Magnetic moments of Co6BP (C2)

The starting structure is Materials Project mp-1226141.

VASP relaxed the atoms and the lattice in PBE, with PBE PAW potentials (B, P, Co), a 520 eV cutoff, Gaussian smearing of 0.1 eV and 7×7×7 k-points along the computed cell's own vectors. The spins are collinear and spin–orbit coupling is left out, so no moment has an orbital part. An atom's moment is the part within a sphere round it, so the atoms' moments needn't add up to the cell's. In a test, such moments on V to Ni lay typically 0.2 to 0.4 μB from measured ordered moments. In a test, a search of spin orders like the one below ended with antiparallel spins for three in four known antiferromagnets, and with parallel ones for seven in eight ferromagnets.

Computing times, on virtual CPUs of a shared Intel Xeon server
Method | k-points | Work | Runs | Total CPU time
PBE (VASP) | 7×7×7 | 1 cell of 16 atoms, relaxed | 4 | 17 h
A total includes any relaxation, mostly from another method's geometry, and further runs for band edges, spin states, other properties or references, whose cells and meshes can differ.

The PBE formation energy is against the pure elements, each relaxed by the same method, and has no fitted corrections. In a test on known compounds, such values lay typically 0.05 eV per atom from measured enthalpies, and over 0.18 in one case of ten. It doesn't show whether the crystal is stable against other compounds.

The crystal is monoclinic (C2). Its 16-atom cell in extended XYZ format, in Å:
16
Lattice="0 -4.2694 0 -6.0211 2.1347 -0.0066 -0.421 2.1347 -6.2269" pbc="T T T"
B -1.899 0.033 -4.25
B -4.543 0.033 -1.984
P -4.392 2.05 -4.664
P -2.051 -2.219 -1.569
Co -6.322 3.29 -5.051
Co -0.12 -0.98 -1.183
Co -4.89 -1.089 -0.251
Co -1.553 -1.089 -5.982
Co -2.229 -2.144 -3.831
Co -4.213 2.125 -2.403
Co -4.027 -0.119 -4.042
Co -2.415 -0.119 -2.191
Co -6.182 1.182 -3.698
Co -0.26 -3.088 -2.536
Co -3.676 1.066 -0.307
Co -2.766 1.066 -5.926

Spin moments in μB, in the same order of atoms:
PBE: −0.07 −0.07 −0.03 −0.03 1.38 1.38 1.32 1.32 0.91 0.91 0.72 0.72 1.15 1.15 1.05 1.05

Net spin moment of the 16-atom cell: PBE gives 12.63 μB
Formation energy: PBE gives −0.251 eV/atom
Volume: PBE gives 10.00 Å³ per atom

In PBE the state given has parallel spins, and no gap or one of under 0.1 eV. Its spins started with sizes of 2.5 μB on Co. The crystal was first relaxed from a start with parallel spins, and two other patterns of signs were then tried at that geometry. The first state is the one given. The nearest other had antiparallel spins that cancel, and lay 69 meV per atom of Co above it. An order that wasn't tried may lie lower. The relaxation kept the symmetry of the atoms and their starting spins. Any distortions of under 0.02 Å were then averaged out.